Relaxed structures: Zn2SSe

The amount of Al in strained Zn2SSe was varied, by putting it in place of one Zn atom in cells of 32, 16 and 8 atoms. In each cell the atoms and the lattice normal to the strained plane relaxed.

Zn2SSe (P-4m2), under +0.5% of biaxial strain in the (001) plane, relaxed in PBE (VASP):
{"group": "P-4m2", "cell": {"a": 3.974, "c": 5.556}, "sites": [["S", "1a", 0, 0, 0], ["Se", "1c", 0.5, 0.5, 0.5], ["Zn", "2g", 0, 0.5, 0.2367]]}

Al substituting for Zn in Zn2SSe (P-4m2), under +0.5% of biaxial strain in the (001) plane, 6.25% Al, relaxed in PBE (VASP):
{"group": "Fmm2", "cell": {"a": 15.896, "b": 15.896, "c": 11.242}, "sites": [["Al", "4a", 0, 0, 0.7426], ["S", "8c", 0, 0.1214, 0.6279], ["S", "8c", 0, 0.1255, 0.1257], ["S", "16e", 0.249, 0.125, 0.1245], ["Se", "8d", 0.123, 0, 0.8722], ["Se", "8d", 0.1257, 0, 0.3742], ["Se", "16e", 0.1251, 0.2494, 0.3757], ["Zn", "4a", 0, 0, 0.2431], ["Zn", "8b", 0.25, 0.25, 0.2431], ["Zn", "8c", 0, 0.2489, 0.246], ["Zn", "8d", 0.2489, 0, 0.2396], ["Zn", "16e", 0.1238, 0.1269, 0.008], ["Zn", "16e", 0.1274, 0.1239, 0.506]]}

Al substituting for Zn in Zn2SSe (P-4m2), under +0.5% of biaxial strain in the (001) plane, 12.5% Al, relaxed in PBE (VASP):
16
Lattice="-3.9739 3.9739 5.6507 3.9739 3.9739 -5.6507 -3.9739 -3.9739 -5.6507" pbc="T T T"
Se -1.987 -1.97 -8.458
Se -1.987 1.97 -8.458
Al -1.987 0 -6.971
S -3.936 0 -5.671
S -0.038 0 -5.671
Zn -3.945 -2.02 -4.32
Zn -3.945 2.02 -4.32
Zn -0.029 2.02 -4.32
Se -1.987 -1.982 -2.822
Se -1.987 1.982 -2.822
Zn -1.987 3.974 -1.368
Zn -5.961 0 -1.285
Zn -1.987 0 -1.338
S -3.966 0 -0.006
S -0.008 0 -0.006
Zn -4.003 1.954 1.33

Al substituting for Zn in Zn2SSe (P-4m2), under +0.5% of biaxial strain in the (001) plane, 25% Al, relaxed in PBE (VASP):
8
Lattice="3.9739 -3.9739 0 3.9739 3.9739 0 0 3.9739 5.7116" pbc="T T T"
Zn 3.974 -1.987 1.327
Zn 3.974 1.987 1.327
Se 5.961 1.943 2.872
Se 1.987 2.031 2.872
Al 1.987 3.974 4.393
Zn 5.961 3.974 4.397
S 0.067 3.974 5.685
S 3.907 3.974 5.685
